Computed properties of Pb2Zn2Se3Te (C2)

This crystal was modelled from Cd2Zn2Se3Te (C2) by replacing Cd by Pb.

Structure relaxed by PBEsol in the program VASP. Also run on that structure: the hybrid HSE06 (VASP) and the hybrid PBE0 (VASP). Relaxed separately: r2SCAN (VASP).

Computing times, on virtual CPUs of a shared AMD EPYC server
Method | k-points | One run
PBEsol (VASP) | 5×5×5 | 3.8 min on 1 CPU
r2SCAN (VASP) | 5×5×5 | 2.9 min on 6 CPUs
MN15-L (VASP) | 5×5×5 | 39 min on 4 CPUs
PBE0 (VASP) | 3×3×3 | 3.4 min on 12 CPUs
HSE06 (VASP) | 3×3×3 | 4.5 min on 12 CPUs
One run is the wall time to compute the 8-atom cell from scratch, at fixed geometry with those k-points, plus any analysis of its bands, orbitals and charges, which differs between methods. Semilocal runs correct the energies, forces and stresses of HSE06 (VASP) for a coarse k-mesh, and a single run's time leaves them out.

A machine-learned potential finds that this structure, once disturbed, distorts and gains at least 26 meV per atom. Spin-orbit coupling is left out of the properties listed below, though the crystal holds Pb and Te. PBE0 is a global hybrid on PBE. PBE0 typically makes a semiconductor's gap 0.5 eV too wide. The HSE06 k-mesh is coarse, which can put its gap about 0.1 eV off.

The crystal is monoclinic (C2). Its primitive cell in POSCAR format:
Pb2Zn2Se3Te
1.0
3.1719 6.3549 -0.1723
-3.1719 6.3549 -0.1723
0 -2.7168 6.1151
Zn Se Pb Te
2 3 2 1
Direct
0.6112 0.6483 0.3854
0.3517 0.3888 0.6146
0.284 0.716 0.5
0.9727 0.5128 0.6764
0.4872 0.0273 0.3236
0.1515 0.1239 0.8747
0.8761 0.8485 0.1253
0.6763 0.3237 0

Zn has 3 Se at 2.43 to 2.44 and 1 Te at 2.69 Å.

Property | PBEsol | HSE06 | r2SCAN | PBE0
Band gap (eV) | 0.72 | 1.32 | 1.05 | 1.95
Formation energy (eV/atom) | −0.377 | n/a | −0.549 | n/a
Volume per atom (Å³) | 30.44 | n/a | 31.19 | n/a
Harmonic-mean electron mass (m_e) | 0.431 | 0.435 | 0.452 | n/a

In PBEsol the gap is indirect; the valence edge is mainly Se p. The machine-learned potential PET-OMAD-S has no result, as it relaxes the crystal to another structure.